Crystal record: Mo4CuAl3 (P3m1)

Mo4CuAl3 was modelled from Ti4CuAl3 (P3m1; itself made from Ti by substitution) by replacing Ti by Mo.

Our DFT code relaxed the cell in r2SCAN, with our DFT code's soft PAW datasets, plane waves to 500 eV, Gaussian smearing of 0.1 eV. A copy was also relaxed with the hybrid HSE06 (our DFT code) and PBEsol (our DFT code).

Computing times, on virtual CPUs of a shared AMD EPYC server
Method | k-points | One run
r2SCAN (our DFT code) | 16×16×2 | 60 s on 1 CPU
r2SCAN (VASP) | 16×16×2 | not given
PBEsol (our DFT code) | 16×16×2 | 39 s on 1 CPU
r2SCAN+SOC (our DFT code) | 16×16×2 | 2.3 min on 1 CPU
HISS+SOC (our DFT code) | 13×13×2 | 2.9 min on 16 CPUs
HSE06 (our DFT code) | 13×13×2 | 43 s on 6 CPUs
One run is the wall time to compute the 8-atom cell from scratch, at fixed geometry with those k-points, plus any analysis of its bands, orbitals and charges, which differs between methods.

A machine-learned potential finds that this structure, once disturbed, distorts and gains at least 133 meV per atom. HSE06 tends to make a metal's bands too wide and its moments too large, so a GGA is often nearer to measurement. The density of states is a broadened average over interpolated bands, and can be 20% or more from the value at the Fermi level itself.

{"space_group": "P3m1 (No. 156)", "abc_angstrom": [2.785, 2.785, 17.981], "angles": [90, 90, 120], "sites": [["Al", "1b", 0.3333, 0.6667, 0.0605], ["Al", "1b", 0.3333, 0.6667, 0.3073], ["Al", "1c", 0.6667, 0.3333, 0.9322], ["Mo", "1c", 0.6667, 0.3333, 0.1826], ["Mo", "1c", 0.6667, 0.3333, 0.4324], ["Mo", "1b", 0.3333, 0.6667, 0.5648], ["Mo", "1c", 0.6667, 0.3333, 0.6988], ["Cu", "1b", 0.3333, 0.6667, 0.8214]]}

At 0 K, the machine-learned potential SevenNet-l3i5 finds it unstable, with imaginary vibration at the zone centre (down to 63i cm⁻¹). In r2SCAN it is unstable against its elements.

Property | Method and value
Formation energy (eV/atom) | r2SCAN gives 0.134, HSE06 gives 0.182, PBEsol gives 0.126
Volume per atom (Å³) | r2SCAN gives 15.10, HSE06 gives 15.05, PBEsol gives 14.91
Density of states at E_F (states/eV per atom) | r2SCAN gives 0.72, HSE06 gives 0.56, PBEsol gives 0.78

It has no band gap in r2SCAN, and the states at the Fermi level are mainly Mo d. It has none in HISS+SOC or HSE06 either. The force field EAM disagrees on the volume per atom, giving 16.65 Å³.